Relaxed structures: Sc2CoGa

One point defect at a time was put into Sc2CoGa: Co vacancy; Sc-on-Ga antisite; O interstitial. The perfect cell has 32 atoms. Its lattice was held, and the atoms relaxed.

Sc2CoGa (Fm-3m), spin-polarized, not the ground state, relaxed in r2SCAN:
{"group": "Fm-3m", "cell": {"a": 6.533}, "sites": [["Co", "4a", 0, 0, 0], ["Ga", "4b", 0, 0, 0.5], ["Sc", "8c", 0.25, 0.25, 0.25]]}

Sc2CoGa (Fm-3m), spin-polarized, not the ground state, relaxed in r2SCAN+rVV10:
{"group": "Fm-3m", "cell": {"a": 6.51}, "sites": [["Co", "4a", 0, 0, 0], ["Ga", "4b", 0, 0, 0.5], ["Sc", "8c", 0.25, 0.25, 0.25]]}

A neutral Co vacancy in Sc2CoGa (Fm-3m), 32-atom cell, spin-polarized, not the ground state, relaxed in r2SCAN:
{"group": "Fm-3m", "cell": {"a": 13.066}, "sites": [["Co", "4b", 0, 0, 0.5], ["Co", "24d", 0, 0.25, 0.25], ["Ga", "8c", 0.25, 0.25, 0.25], ["Ga", "24e", 0, 0, 0.2512], ["Sc", "32f", 0.125, 0.125, 0.125], ["Sc", "32f", 0.1254, 0.1254, 0.3746]]}

A neutral Co vacancy in Sc2CoGa (Fm-3m), 32-atom cell, spin-polarized, not the ground state, relaxed in PBEsol:
{"group": "Fm-3m", "cell": {"a": 12.797}, "sites": [["Co", "4b", 0, 0, 0.5], ["Co", "24d", 0, 0.25, 0.25], ["Ga", "8c", 0.25, 0.25, 0.25], ["Ga", "24e", 0, 0, 0.252], ["Sc", "32f", 0.1246, 0.1246, 0.1246], ["Sc", "32f", 0.1258, 0.1258, 0.3742]]}

A neutral Co vacancy in Sc2CoGa (Fm-3m), 32-atom cell, spin-polarized, not the ground state, relaxed in r2SCAN+rVV10:
{"group": "Fm-3m", "cell": {"a": 13.02}, "sites": [["Co", "4b", 0, 0, 0.5], ["Co", "24d", 0, 0.25, 0.25], ["Ga", "8c", 0.25, 0.25, 0.25], ["Ga", "24e", 0, 0, 0.2514], ["Sc", "32f", 0.1248, 0.1248, 0.1248], ["Sc", "32f", 0.1254, 0.1254, 0.3746]]}

A neutral Sc-on-Ga antisite in Sc2CoGa (Fm-3m), 32-atom cell, spin-polarized, not the ground state, relaxed in r2SCAN:
{"group": "Fm-3m", "cell": {"a": 13.066}, "sites": [["Co", "8c", 0.25, 0.25, 0.25], ["Co", "24e", 0, 0, 0.2555], ["Ga", "4a", 0, 0, 0], ["Ga", "24d", 0, 0.25, 0.25], ["Sc", "4b", 0, 0, 0.5], ["Sc", "32f", 0.1244, 0.1244, 0.1244], ["Sc", "32f", 0.1289, 0.1289, 0.3711]]}

A neutral Sc-on-Ga antisite in Sc2CoGa (Fm-3m), 32-atom cell, spin-polarized, not the ground state, relaxed in PBEsol:
{"group": "Fm-3m", "cell": {"a": 12.797}, "sites": [["Co", "8c", 0.25, 0.25, 0.25], ["Co", "24e", 0, 0, 0.258], ["Ga", "4a", 0, 0, 0], ["Ga", "24d", 0, 0.25, 0.25], ["Sc", "4b", 0, 0, 0.5], ["Sc", "32f", 0.1244, 0.1244, 0.1244], ["Sc", "32f", 0.1283, 0.1283, 0.3717]]}

A neutral Sc-on-Ga antisite in Sc2CoGa (Fm-3m), 32-atom cell, spin-polarized, not the ground state, relaxed in r2SCAN+rVV10:
{"group": "Fm-3m", "cell": {"a": 13.02}, "sites": [["Co", "8c", 0.25, 0.25, 0.25], ["Co", "24e", 0, 0, 0.2554], ["Ga", "4a", 0, 0, 0], ["Ga", "24d", 0, 0.25, 0.25], ["Sc", "4b", 0, 0, 0.5], ["Sc", "32f", 0.1244, 0.1244, 0.1244], ["Sc", "32f", 0.1289, 0.1289, 0.3711]]}
